Relaxed structures: K2Zn3P2Br2

Shear strain was applied to K2Zn3P2Br2 between [001] and [100]. The strain is the decrease of the right angle between them, in hundredths of a radian. Indices refer to the conventional cell of the ordered crystal (Ima2). Only the atoms relaxed in the strained cells.

K2Zn3P2Br2 (Ima2), +1.5% shear strain between [001] and [100], relaxed in PBE (VASP):
{"group": "Cc", "cell": {"a": 15.442, "b": 11.636, "c": 6.238, "beta": 112.96}, "sites": [["Br", "4a", 0.1397, 0.1115, 0.9497], ["Br", "4a", 0.3621, 0.3877, 0.1697], ["K", "4a", 0.4993, 0.3734, 0.7649], ["K", "4a", 0.4994, 0.1313, 0.26], ["P", "4a", 0.1396, 0.3852, 0.4207], ["P", "4a", 0.3605, 0.1151, 0.637], ["Zn", "4a", 0.2134, 0.481, 0.2129], ["Zn", "4a", 0.25, 0.2501, 0.5462], ["Zn", "4a", 0.2861, 0.017, 0.289]]}

K2Zn3P2Br2 (Ima2), +3% shear strain between [001] and [100], relaxed in PBE (VASP):
{"group": "Cc", "cell": {"a": 15.357, "b": 11.636, "c": 6.239, "beta": 112.24}, "sites": [["Br", "4a", 0.1411, 0.1107, 0.9509], ["Br", "4a", 0.363, 0.3871, 0.1692], ["K", "4a", 0.4985, 0.1313, 0.2596], ["K", "4a", 0.4987, 0.3733, 0.7644], ["P", "4a", 0.1394, 0.3854, 0.4217], ["P", "4a", 0.3606, 0.1155, 0.6359], ["Zn", "4a", 0.213, 0.4797, 0.2093], ["Zn", "4a", 0.25, 0.2505, 0.5455], ["Zn", "4a", 0.2858, 0.0146, 0.2935]]}

K2Zn3P2Br2 (Ima2), +4.5% shear strain between [001] and [100], relaxed in PBE (VASP):
{"group": "Cc", "cell": {"a": 15.273, "b": 11.636, "c": 6.24, "beta": 111.51}, "sites": [["Br", "4a", 0.1409, 0.1108, 0.9532], ["Br", "4a", 0.3631, 0.3869, 0.167], ["K", "4a", 0.4984, 0.3733, 0.7652], ["K", "4a", 0.499, 0.1313, 0.261], ["P", "4a", 0.1395, 0.3855, 0.4256], ["P", "4a", 0.3604, 0.1153, 0.6312], ["Zn", "4a", 0.213, 0.4793, 0.2103], ["Zn", "4a", 0.2499, 0.2504, 0.5455], ["Zn", "4a", 0.2857, 0.015, 0.291]]}
